Relaxed structures: Zn3SSeTe

In Zn3SSeTe, every Zn atom was replaced by Mg, Cd or Hg. Each began in the structure of Zn3SSeTe, and the atoms and the lattice relaxed within its symmetry.

Mg3SSeTe (P3m1), relaxed in r2SCAN (VASP):
{"group": "P3m1", "cell": {"a": 4.271, "c": 20.681}, "sites": [["Mg", "1a", 0, 0, 0.1659], ["Mg", "1a", 0, 0, 0.5186], ["Mg", "1a", 0, 0, 0.8139], ["Mg", "1c", "2/3", "1/3", 0.3559], ["Mg", "1c", "2/3", "1/3", 0.6666], ["Mg", "1c", "2/3", "1/3", 0.9759], ["S", "1a", 0, 0, 0.6366], ["S", "1c", "2/3", "1/3", 0.7844], ["Se", "1a", 0, 0, 0.9386], ["Se", "1c", "2/3", "1/3", 0.4806], ["Te", "1a", 0, 0, 0.3013], ["Te", "1c", "2/3", "1/3", 0.1116]]}

Mg3SSeTe (P3m1), relaxed in PBE (GPAW):
{"group": "P3m1", "cell": {"a": 4.303, "c": 20.814}, "sites": [["Mg", "1a", 0, 0, 0.1659], ["Mg", "1a", 0, 0, 0.5189], ["Mg", "1a", 0, 0, 0.8135], ["Mg", "1c", "2/3", "1/3", 0.3557], ["Mg", "1c", "2/3", "1/3", 0.6666], ["Mg", "1c", "2/3", "1/3", 0.9759], ["S", "1a", 0, 0, 0.637], ["S", "1c", "2/3", "1/3", 0.7844], ["Se", "1a", 0, 0, 0.9385], ["Se", "1c", "2/3", "1/3", 0.4807], ["Te", "1a", 0, 0, 0.3013], ["Te", "1c", "2/3", "1/3", 0.1117]]}

Cd3SSeTe (P3m1), relaxed in r2SCAN (VASP):
{"group": "P3m1", "cell": {"a": 4.385, "c": 21.418}, "sites": [["Cd", "1a", 0, 0, 0.1671], ["Cd", "1a", 0, 0, 0.5155], ["Cd", "1a", 0, 0, 0.817], ["Cd", "1c", "2/3", "1/3", 0.3519], ["Cd", "1c", "2/3", "1/3", 0.6664], ["Cd", "1c", "2/3", "1/3", 0.9813], ["S", "1a", 0, 0, 0.6348], ["S", "1c", "2/3", "1/3", 0.7856], ["Se", "1a", 0, 0, 0.9417], ["Se", "1c", "2/3", "1/3", 0.4759], ["Te", "1a", 0, 0, 0.2989], ["Te", "1c", "2/3", "1/3", 0.1139]]}

Cd3SSeTe (P3m1), relaxed in PBE (GPAW):
{"group": "P3m1", "cell": {"a": 4.409, "c": 21.596}, "sites": [["Cd", "1a", 0, 0, 0.1673], ["Cd", "1a", 0, 0, 0.5153], ["Cd", "1a", 0, 0, 0.8175], ["Cd", "1c", "2/3", "1/3", 0.3514], ["Cd", "1c", "2/3", "1/3", 0.6666], ["Cd", "1c", "2/3", "1/3", 0.982], ["S", "1a", 0, 0, 0.6342], ["S", "1c", "2/3", "1/3", 0.7856], ["Se", "1a", 0, 0, 0.9421], ["Se", "1c", "2/3", "1/3", 0.475], ["Te", "1a", 0, 0, 0.2986], ["Te", "1c", "2/3", "1/3", 0.1144]]}

Hg3SSeTe (P3m1), relaxed in r2SCAN (VASP):
{"group": "P3m1", "cell": {"a": 4.409, "c": 21.663}, "sites": [["Hg", "1a", 0, 0, 0.1682], ["Hg", "1a", 0, 0, 0.5146], ["Hg", "1a", 0, 0, 0.8179], ["Hg", "1c", "2/3", "1/3", 0.351], ["Hg", "1c", "2/3", "1/3", 0.6663], ["Hg", "1c", "2/3", "1/3", 0.9832], ["S", "1a", 0, 0, 0.6336], ["S", "1c", "2/3", "1/3", 0.7858], ["Se", "1a", 0, 0, 0.9427], ["Se", "1c", "2/3", "1/3", 0.4738], ["Te", "1a", 0, 0, 0.298], ["Te", "1c", "2/3", "1/3", 0.1149]]}

Hg3SSeTe (P3m1), relaxed in PBE (GPAW):
{"group": "P3m1", "cell": {"a": 4.46, "c": 21.911}, "sites": [["Hg", "1a", 0, 0, 0.1681], ["Hg", "1a", 0, 0, 0.5142], ["Hg", "1a", 0, 0, 0.8185], ["Hg", "1c", "2/3", "1/3", 0.3503], ["Hg", "1c", "2/3", "1/3", 0.6664], ["Hg", "1c", "2/3", "1/3", 0.9839], ["S", "1a", 0, 0, 0.6331], ["S", "1c", "2/3", "1/3", 0.7858], ["Se", "1a", 0, 0, 0.9433], ["Se", "1c", "2/3", "1/3", 0.4732], ["Te", "1a", 0, 0, 0.2979], ["Te", "1c", "2/3", "1/3", 0.1155]]}
